Relaxed structures: HfZrAg8

A uniaxial stress strained HfZrAg8 along [100]. Positive strain is tensile. Indices refer to the conventional cell of the ordered crystal (C2/m). The atoms and the rest of the lattice relaxed, so that the only stress is the imposed one.

HfZrAg8 (C2/m), relaxed in r2SCAN:
{"group": "C2/m", "cell": {"a": 5.115, "b": 14.674, "c": 5.116, "beta": 110.07}, "sites": [["Ag", "4g", 0, 0.1993, 0], ["Ag", "4g", 0, 0.3966, 0], ["Ag", "4h", 0, 0.1029, 0.5], ["Ag", "4h", 0, 0.299, 0.5], ["Hf", "2a", 0, 0, 0], ["Zr", "2d", 0, 0.5, 0.5]]}

HfZrAg8 (C2/m), +1.2% uniaxial strain along [100], relaxed in r2SCAN:
{"group": "C2/m", "cell": {"a": 5.177, "b": 14.59, "c": 5.136, "beta": 111.16}, "sites": [["Ag", "4g", 0, 0.1992, 0], ["Ag", "4g", 0, 0.3969, 0], ["Ag", "4h", 0, 0.1025, 0.5], ["Ag", "4h", 0, 0.299, 0.5], ["Hf", "2a", 0, 0, 0], ["Zr", "2d", 0, 0.5, 0.5]]}

HfZrAg8 (C2/m), +1.2% uniaxial strain along [100], relaxed in PBEsol:
{"group": "C2/m", "cell": {"a": 5.131, "b": 14.392, "c": 5.084, "beta": 111.14}, "sites": [["Ag", "4g", 0, 0.1996, 0], ["Ag", "4g", 0, 0.3972, 0], ["Ag", "4h", 0, 0.1023, 0.5], ["Ag", "4h", 0, 0.2989, 0.5], ["Hf", "2a", 0, 0, 0], ["Zr", "2d", 0, 0.5, 0.5]]}

HfZrAg8 (C2/m), +1.2% uniaxial strain along [100], relaxed in HSE06:
{"group": "C2/m", "cell": {"a": 5.16, "b": 14.759, "c": 5.12, "beta": 108.89}, "sites": [["Ag", "4g", 0, 0.1994, 0], ["Ag", "4g", 0, 0.397, 0], ["Ag", "4h", 0, 0.1026, 0.5], ["Ag", "4h", 0, 0.2993, 0.5], ["Hf", "2a", 0, 0, 0], ["Zr", "2d", 0, 0.5, 0.5]]}

HfZrAg8 (C2/m), +2.4% uniaxial strain along [100], relaxed in r2SCAN:
{"group": "C2/m", "cell": {"a": 5.239, "b": 14.523, "c": 5.147, "beta": 111.97}, "sites": [["Ag", "4g", 0, 0.1991, 0], ["Ag", "4g", 0, 0.3971, 0], ["Ag", "4h", 0, 0.1022, 0.5], ["Ag", "4h", 0, 0.2989, 0.5], ["Hf", "2a", 0, 0, 0], ["Zr", "2d", 0, 0.5, 0.5]]}

HfZrAg8 (C2/m), +2.4% uniaxial strain along [100], relaxed in PBEsol:
{"group": "C2/m", "cell": {"a": 5.193, "b": 14.328, "c": 5.092, "beta": 111.88}, "sites": [["Ag", "4g", 0, 0.1996, 0], ["Ag", "4g", 0, 0.3974, 0], ["Ag", "4h", 0, 0.102, 0.5], ["Ag", "4h", 0, 0.2988, 0.5], ["Hf", "2a", 0, 0, 0], ["Zr", "2d", 0, 0.5, 0.5]]}

HfZrAg8 (C2/m), +2.4% uniaxial strain along [100], relaxed in HSE06:
{"group": "C2/m", "cell": {"a": 5.22, "b": 14.656, "c": 5.177, "beta": 111.57}, "sites": [["Ag", "4g", 0, 0.1991, 0], ["Ag", "4g", 0, 0.3975, 0], ["Ag", "4h", 0, 0.1021, 0.5], ["Ag", "4h", 0, 0.2995, 0.5], ["Hf", "2a", 0, 0, 0], ["Zr", "2d", 0, 0.5, 0.5]]}

HfZrAg8 (C2/m), +3.6% uniaxial strain along [100], relaxed in r2SCAN:
{"group": "C2/m", "cell": {"a": 5.3, "b": 14.469, "c": 5.153, "beta": 112.65}, "sites": [["Ag", "4g", 0, 0.1991, 0], ["Ag", "4g", 0, 0.3973, 0], ["Ag", "4h", 0, 0.1019, 0.5], ["Ag", "4h", 0, 0.2989, 0.5], ["Hf", "2a", 0, 0, 0], ["Zr", "2d", 0, 0.5, 0.5]]}

HfZrAg8 (C2/m), +3.6% uniaxial strain along [100], relaxed in PBEsol:
{"group": "C2/m", "cell": {"a": 5.254, "b": 14.282, "c": 5.097, "beta": 112.59}, "sites": [["Ag", "4g", 0, 0.1996, 0], ["Ag", "4g", 0, 0.3976, 0], ["Ag", "4h", 0, 0.1017, 0.5], ["Ag", "4h", 0, 0.2988, 0.5], ["Hf", "2a", 0, 0, 0], ["Zr", "2d", 0, 0.5, 0.5]]}

HfZrAg8 (C2/m), +3.6% uniaxial strain along [100], relaxed in HSE06:
{"group": "C2/m", "cell": {"a": 5.281, "b": 14.595, "c": 5.187, "beta": 112.32}, "sites": [["Ag", "4g", 0, 0.1991, 0], ["Ag", "4g", 0, 0.3977, 0], ["Ag", "4h", 0, 0.1018, 0.5], ["Ag", "4h", 0, 0.2995, 0.5], ["Hf", "2a", 0, 0, 0], ["Zr", "2d", 0, 0.5, 0.5]]}

HfZrAg8 (C2/m), +3.6% uniaxial strain along [100], other dimensions held, relaxed in r2SCAN:
{"group": "C2/m", "cell": {"a": 5.3, "b": 14.674, "c": 5.138, "beta": 110.75}, "sites": [["Ag", "4g", 0, 0.1989, 0], ["Ag", "4g", 0, 0.397, 0], ["Ag", "4h", 0, 0.1021, 0.5], ["Ag", "4h", 0, 0.299, 0.5], ["Hf", "2a", 0, 0, 0], ["Zr", "2d", 0, 0.5, 0.5]]}

HfZrAg8 (C2/m), +3.6% uniaxial strain along [100], other dimensions held, relaxed in PBEsol:
{"group": "C2/m", "cell": {"a": 5.253, "b": 14.466, "c": 5.094, "beta": 110.95}, "sites": [["Ag", "4g", 0, 0.1994, 0], ["Ag", "4g", 0, 0.3974, 0], ["Ag", "4h", 0, 0.1019, 0.5], ["Ag", "4h", 0, 0.2989, 0.5], ["Hf", "2a", 0, 0, 0], ["Zr", "2d", 0, 0.5, 0.5]]}

HfZrAg8 (C2/m), +3.6% uniaxial strain along [100], other dimensions held, relaxed in HSE06:
{"group": "C2/m", "cell": {"a": 5.284, "b": 14.84, "c": 5.121, "beta": 108.4}, "sites": [["Ag", "4g", 0, 0.199, 0], ["Ag", "4g", 0, 0.3973, 0], ["Ag", "4h", 0, 0.1021, 0.5], ["Ag", "4h", 0, 0.2995, 0.5], ["Hf", "2a", 0, 0, 0], ["Zr", "2d", 0, 0.5, 0.5]]}
